Relaxed structures: Mg3Zn3S5Se

In Mg3Zn3S5Se, one Zn atom in 9 (site 3 of 3) was replaced by Li, Au or Hg. All runs used one cell of 36 atoms, in which the atoms and the lattice relaxed.

Li substituting for Zn (site 3 of 3) in Mg3Zn3S5Se (P3m1), 1 in 9, relaxed in PBEsol:
{"group": "P31m", "cell": {"a": 6.757, "c": 19.455}, "sites": [["Li", "1a", 0, 0, 0.5143], ["Mg", "1a", 0, 0, 0.0016], ["Mg", "2b", "1/3", "2/3", 0.0015], ["Mg", "3c", 0, 0.3316, 0.8306], ["Mg", "3c", 0, 0.6645, 0.3285], ["S", "1a", 0, 0, 0.1276], ["S", "1a", 0, 0, 0.6322], ["S", "2b", "1/3", "2/3", 0.1278], ["S", "2b", "1/3", "2/3", 0.6288], ["S", "3c", 0, 0.3318, 0.2843], ["S", "3c", 0, 0.3331, 0.9564], ["S", "3c", 0, 0.6644, 0.7864], ["Se", "3c", 0, 0.6629, 0.4612], ["Zn", "2b", "1/3", "2/3", 0.5102], ["Zn", "3c", 0, 0.3331, 0.1649], ["Zn", "3c", 0, 0.6708, 0.667]]}

Li substituting for Zn (site 3 of 3) in Mg3Zn3S5Se (P3m1), 1 in 9, relaxed in r2SCAN:
{"group": "P31m", "cell": {"a": 6.792, "c": 19.498}, "sites": [["Li", "1a", 0, 0, 0.4863], ["Mg", "1a", 0, 0, 0.9988], ["Mg", "2b", "1/3", "2/3", 0.999], ["Mg", "3c", 0, 0.3353, 0.672], ["Mg", "3c", 0, 0.6682, 0.1692], ["S", "1a", 0, 0, 0.3678], ["S", "1a", 0, 0, 0.8729], ["S", "2b", "1/3", "2/3", 0.3711], ["S", "2b", "1/3", "2/3", 0.8728], ["S", "3c", 0, 0.3354, 0.2125], ["S", "3c", 0, 0.6669, 0.0433], ["S", "3c", 0, 0.6681, 0.7153], ["Se", "3c", 0, 0.3382, 0.5394], ["Zn", "2b", "1/3", "2/3", 0.49], ["Zn", "3c", 0, 0.3289, 0.3325], ["Zn", "3c", 0, 0.6669, 0.8352]]}

Au substituting for Zn (site 3 of 3) in Mg3Zn3S5Se (P3m1), 1 in 9, relaxed in PBEsol:
{"group": "P31m", "cell": {"a": 6.78, "c": 19.448}, "sites": [["Au", "1a", 0, 0, 0.4943], ["Mg", "1a", 0, 0, 0.9986], ["Mg", "2b", "1/3", "2/3", 0.9985], ["Mg", "3c", 0, 0.3352, 0.6725], ["Mg", "3c", 0, 0.6678, 0.1691], ["S", "1a", 0, 0, 0.3672], ["S", "1a", 0, 0, 0.8725], ["S", "2b", "1/3", "2/3", 0.3695], ["S", "2b", "1/3", "2/3", 0.8721], ["S", "3c", 0, 0.3349, 0.2127], ["S", "3c", 0, 0.6667, 0.0431], ["S", "3c", 0, 0.6683, 0.716], ["Se", "3c", 0, 0.3495, 0.5396], ["Zn", "2b", "1/3", "2/3", 0.4875], ["Zn", "3c", 0, 0.3303, 0.3323], ["Zn", "3c", 0, 0.6671, 0.8355]]}

Au substituting for Zn (site 3 of 3) in Mg3Zn3S5Se (P3m1), 1 in 9, relaxed in r2SCAN:
{"group": "P31m", "cell": {"a": 6.816, "c": 19.496}, "sites": [["Au", "1a", 0, 0, 0.5048], ["Mg", "1a", 0, 0, 0.001], ["Mg", "2b", "1/3", "2/3", 0.001], ["Mg", "3c", 0, 0.3322, 0.8312], ["Mg", "3c", 0, 0.665, 0.3271], ["S", "1a", 0, 0, 0.127], ["S", "1a", 0, 0, 0.6336], ["S", "2b", "1/3", "2/3", 0.1273], ["S", "2b", "1/3", "2/3", 0.6305], ["S", "3c", 0, 0.3318, 0.2845], ["S", "3c", 0, 0.3332, 0.9572], ["S", "3c", 0, 0.6651, 0.7884], ["Se", "3c", 0, 0.6495, 0.4597], ["Zn", "2b", "1/3", "2/3", 0.5121], ["Zn", "3c", 0, 0.3329, 0.1644], ["Zn", "3c", 0, 0.6698, 0.6682]]}

Hg substituting for Zn (site 3 of 3) in Mg3Zn3S5Se (P3m1), 1 in 9, relaxed in PBEsol:
{"group": "P31m", "cell": {"a": 6.822, "c": 19.382}, "sites": [["Hg", "1a", 0, 0, 0.505], ["Mg", "1a", 0, 0, 0.0012], ["Mg", "2b", "1/3", "2/3", 0.0014], ["Mg", "3c", 0, 0.3323, 0.831], ["Mg", "3c", 0, 0.664, 0.327], ["S", "1a", 0, 0, 0.1276], ["S", "1a", 0, 0, 0.636], ["S", "2b", "1/3", "2/3", 0.1281], ["S", "2b", "1/3", "2/3", 0.6305], ["S", "3c", 0, 0.331, 0.2842], ["S", "3c", 0, 0.3333, 0.9573], ["S", "3c", 0, 0.6651, 0.788], ["Se", "3c", 0, 0.6409, 0.4596], ["Zn", "2b", "1/3", "2/3", 0.5112], ["Zn", "3c", 0, 0.3327, 0.1643], ["Zn", "3c", 0, 0.6656, 0.668]]}

Hg substituting for Zn (site 3 of 3) in Mg3Zn3S5Se (P3m1), 1 in 9, relaxed in r2SCAN:
{"group": "P31m", "cell": {"a": 6.855, "c": 19.444}, "sites": [["Hg", "1a", 0, 0, 0.5054], ["Mg", "1a", 0, 0, 0.0008], ["Mg", "2b", "1/3", "2/3", 0.001], ["Mg", "3c", 0, 0.3322, 0.8313], ["Mg", "3c", 0, 0.664, 0.3267], ["S", "1a", 0, 0, 0.127], ["S", "1a", 0, 0, 0.6368], ["S", "2b", "1/3", "2/3", 0.1274], ["S", "2b", "1/3", "2/3", 0.6303], ["S", "3c", 0, 0.3311, 0.2845], ["S", "3c", 0, 0.3332, 0.9575], ["S", "3c", 0, 0.665, 0.7889], ["Se", "3c", 0, 0.6413, 0.4589], ["Zn", "2b", "1/3", "2/3", 0.5104], ["Zn", "3c", 0, 0.3327, 0.1643], ["Zn", "3c", 0, 0.6651, 0.6685]]}
